Relaxed structures: GaAl5P6

In GaAl5P6, every P atom was replaced by As or Sb. Each began in the structure of GaAl5P6, and the atoms and the lattice relaxed within its symmetry.

GaAl5P6 (P-4m2), relaxed in SCAN+rVV10 (VASP):
{"group": "P-4m2", "cell": {"a": 3.863, "c": 16.343}, "sites": [["Al", "1a", 0, 0, 0], ["Al", "2e", 0, 0, 0.3337], ["Al", "2f", 0.5, 0.5, 0.1668], ["Ga", "1c", 0.5, 0.5, 0.5], ["P", "2g", 0, 0.5, 0.0834], ["P", "2g", 0, 0.5, 0.4166], ["P", "2g", 0, 0.5, 0.7497]]}

GaAl5P6 (P-4m2), relaxed in r2SCAN+rVV10 (VASP):
{"group": "P-4m2", "cell": {"a": 3.862, "c": 16.364}, "sites": [["Al", "1a", 0, 0, 0], ["Al", "2e", 0, 0, 0.3338], ["Al", "2f", 0.5, 0.5, 0.1669], ["Ga", "1c", 0.5, 0.5, 0.5], ["P", "2g", 0, 0.5, 0.0835], ["P", "2g", 0, 0.5, 0.4168], ["P", "2g", 0, 0.5, 0.7496]]}

GaAl5As6 (P-4m2), relaxed in r2SCAN (VASP):
{"group": "P-4m2", "cell": {"a": 4.014, "c": 17.012}, "sites": [["Al", "1a", 0, 0, 0], ["Al", "2e", 0, 0, 0.3335], ["Al", "2f", 0.5, 0.5, 0.1668], ["As", "2g", 0, 0.5, 0.0834], ["As", "2g", 0, 0.5, 0.4165], ["As", "2g", 0, 0.5, 0.7499], ["Ga", "1c", 0.5, 0.5, 0.5]]}

GaAl5As6 (P-4m2), relaxed in PBEsol (VASP):
{"group": "P-4m2", "cell": {"a": 4.017, "c": 17.019}, "sites": [["Al", "1a", 0, 0, 0], ["Al", "2e", 0, 0, 0.3337], ["Al", "2f", 0.5, 0.5, 0.1669], ["As", "2g", 0, 0.5, 0.0834], ["As", "2g", 0, 0.5, 0.4168], ["As", "2g", 0, 0.5, 0.7497], ["Ga", "1c", 0.5, 0.5, 0.5]]}

GaAl5As6 (P-4m2), relaxed in SCAN+rVV10 (VASP):
{"group": "P-4m2", "cell": {"a": 4.005, "c": 16.978}, "sites": [["Al", "1a", 0, 0, 0], ["Al", "2e", 0, 0, 0.3336], ["Al", "2f", 0.5, 0.5, 0.1668], ["As", "2g", 0, 0.5, 0.0834], ["As", "2g", 0, 0.5, 0.4165], ["As", "2g", 0, 0.5, 0.7498], ["Ga", "1c", 0.5, 0.5, 0.5]]}

GaAl5Sb6 (P-4m2), relaxed in r2SCAN (VASP):
{"group": "P-4m2", "cell": {"a": 4.37, "c": 18.499}, "sites": [["Al", "1a", 0, 0, 0], ["Al", "2e", 0, 0, 0.3342], ["Al", "2f", 0.5, 0.5, 0.1671], ["Ga", "1c", 0.5, 0.5, 0.5], ["Sb", "2g", 0, 0.5, 0.0835], ["Sb", "2g", 0, 0.5, 0.4175], ["Sb", "2g", 0, 0.5, 0.7494]]}

GaAl5Sb6 (P-4m2), relaxed in PBEsol (VASP):
{"group": "P-4m2", "cell": {"a": 4.361, "c": 18.438}, "sites": [["Al", "1a", 0, 0, 0], ["Al", "2e", 0, 0, 0.3343], ["Al", "2f", 0.5, 0.5, 0.1671], ["Ga", "1c", 0.5, 0.5, 0.5], ["Sb", "2g", 0, 0.5, 0.0836], ["Sb", "2g", 0, 0.5, 0.4177], ["Sb", "2g", 0, 0.5, 0.7493]]}

GaAl5Sb6 (P-4m2), relaxed in SCAN+rVV10 (VASP):
{"group": "P-4m2", "cell": {"a": 4.355, "c": 18.426}, "sites": [["Al", "1a", 0, 0, 0], ["Al", "2e", 0, 0, 0.3343], ["Al", "2f", 0.5, 0.5, 0.1671], ["Ga", "1c", 0.5, 0.5, 0.5], ["Sb", "2g", 0, 0.5, 0.0836], ["Sb", "2g", 0, 0.5, 0.4176], ["Sb", "2g", 0, 0.5, 0.7493]]}

GaAl5Sb6 (P-4m2), relaxed in r2SCAN+rVV10 (VASP):
{"group": "P-4m2", "cell": {"a": 4.359, "c": 18.448}, "sites": [["Al", "1a", 0, 0, 0], ["Al", "2e", 0, 0, 0.3343], ["Al", "2f", 0.5, 0.5, 0.1671], ["Ga", "1c", 0.5, 0.5, 0.5], ["Sb", "2g", 0, 0.5, 0.0836], ["Sb", "2g", 0, 0.5, 0.4176], ["Sb", "2g", 0, 0.5, 0.7493]]}

GaAl5As6 (P-4m2), held on the lattice of GaAl5P6, relaxed in r2SCAN (VASP):
{"group": "P-4m2", "cell": {"a": 3.868, "c": 16.397}, "sites": [["Al", "1a", 0, 0, 0], ["Al", "2e", 0, 0, 0.3336], ["Al", "2f", 0.5, 0.5, 0.1668], ["As", "2g", 0, 0.5, 0.0834], ["As", "2g", 0, 0.5, 0.4166], ["As", "2g", 0, 0.5, 0.7498], ["Ga", "1c", 0.5, 0.5, 0.5]]}

GaAl5As6 (P-4m2), held on the lattice of GaAl5P6, relaxed in PBEsol (VASP):
{"group": "P-4m2", "cell": {"a": 3.866, "c": 16.387}, "sites": [["Al", "1a", 0, 0, 0], ["Al", "2e", 0, 0, 0.3338], ["Al", "2f", 0.5, 0.5, 0.1669], ["As", "2g", 0, 0.5, 0.0835], ["As", "2g", 0, 0.5, 0.4169], ["As", "2g", 0, 0.5, 0.7496], ["Ga", "1c", 0.5, 0.5, 0.5]]}

GaAl5As6 (P-4m2), held on the lattice of GaAl5P6, relaxed in SCAN+rVV10 (VASP):
{"group": "P-4m2", "cell": {"a": 3.863, "c": 16.342}, "sites": [["Al", "1a", 0, 0, 0], ["Al", "2e", 0, 0, 0.3338], ["Al", "2f", 0.5, 0.5, 0.167], ["As", "2g", 0, 0.5, 0.0835], ["As", "2g", 0, 0.5, 0.4168], ["As", "2g", 0, 0.5, 0.7495], ["Ga", "1c", 0.5, 0.5, 0.5]]}
